Relaxed structures: Sn3SiO8

Biaxial strain was applied to Sn3SiO8 in the (10-10) plane. Positive strain is tensile. Indices refer to the conventional cell of the ordered crystal (R-3). On the cubic axes of the simpler crystal in which Si and Sn aren't told apart, (10-10) is of the type {211}. The atoms and the rest of the lattice relaxed, so that the only stress is the imposed one.

Sn3SiO8 (R-3), -3% biaxial strain in the (10-10) plane, relaxed in PBE (VASP):
{"group": "P-1", "cell": {"a": 4.906, "b": 4.906, "c": 5.009, "alpha": 89.54, "beta": 89.54, "gamma": 87.21}, "sites": [["O", "2i", 0.1406, 0.1393, 0.8536], ["O", "2i", 0.1939, 0.6368, 0.6571], ["O", "2i", 0.3422, 0.195, 0.3579], ["O", "2i", 0.3599, 0.66, 0.1962], ["Si", "1h", 0.5, 0.5, 0.5], ["Sn", "1b", 0, 0, 0.5], ["Sn", "1c", 0, 0.5, 0], ["Sn", "1d", 0.5, 0, 0]]}

Sn3SiO8 (R-3), -1.5% biaxial strain in the (10-10) plane, relaxed in PBE (VASP):
{"group": "P-1", "cell": {"a": 4.956, "b": 4.957, "c": 5.004, "alpha": 89.42, "beta": 89.39, "gamma": 87.76}, "sites": [["O", "2i", 0.1412, 0.1407, 0.1441], ["O", "2i", 0.1956, 0.6388, 0.3411], ["O", "2i", 0.3405, 0.1964, 0.6416], ["O", "2i", 0.3596, 0.6607, 0.8034], ["Si", "1h", 0.5, 0.5, 0.5], ["Sn", "1b", 0, 0, 0.5], ["Sn", "1c", 0, 0.5, 0], ["Sn", "1d", 0.5, 0, 0]]}

Sn3SiO8 (R-3), +1.5% biaxial strain in the (10-10) plane, relaxed in PBE (VASP):
{"group": "P-1", "cell": {"a": 5.017, "b": 5.05, "c": 5.053, "alpha": 89.0, "beta": 87.31, "gamma": 87.25}, "sites": [["O", "2i", 0.1402, 0.1437, 0.1432], ["O", "2i", 0.1987, 0.3394, 0.6418], ["O", "2i", 0.3364, 0.6436, 0.1996], ["O", "2i", 0.3599, 0.8019, 0.6626], ["Si", "1h", 0.5, 0.5, 0.5], ["Sn", "1b", 0, 0, 0.5], ["Sn", "1c", 0, 0.5, 0], ["Sn", "1d", 0.5, 0, 0]]}

Sn3SiO8 (R-3), +3% biaxial strain in the (10-10) plane, relaxed in PBE (VASP):
{"group": "P-1", "cell": {"a": 5.039, "b": 5.09, "c": 5.095, "alpha": 89.75, "beta": 86.22, "gamma": 86.11}, "sites": [["O", "2i", 0.1383, 0.1459, 0.1446], ["O", "2i", 0.201, 0.3405, 0.643], ["O", "2i", 0.3325, 0.6475, 0.2031], ["O", "2i", 0.3611, 0.8015, 0.665], ["Si", "1h", 0.5, 0.5, 0.5], ["Sn", "1b", 0, 0, 0.5], ["Sn", "1c", 0, 0.5, 0], ["Sn", "1d", 0.5, 0, 0]]}

Sn3SiO8 (R-3), +3% biaxial strain in the (10-10) plane, other dimensions held, relaxed in PBE (VASP):
{"group": "P-1", "cell": {"a": 5.059, "b": 5.132, "c": 5.132, "alpha": 88.87, "beta": 87.22, "gamma": 87.22}, "sites": [["O", "2i", 0.1412, 0.1441, 0.145], ["O", "2i", 0.2005, 0.6426, 0.3386], ["O", "2i", 0.3348, 0.2007, 0.6448], ["O", "2i", 0.3588, 0.6629, 0.7998], ["Si", "1h", 0.5, 0.5, 0.5], ["Sn", "1b", 0, 0, 0.5], ["Sn", "1c", 0, 0.5, 0], ["Sn", "1d", 0.5, 0, 0]]}
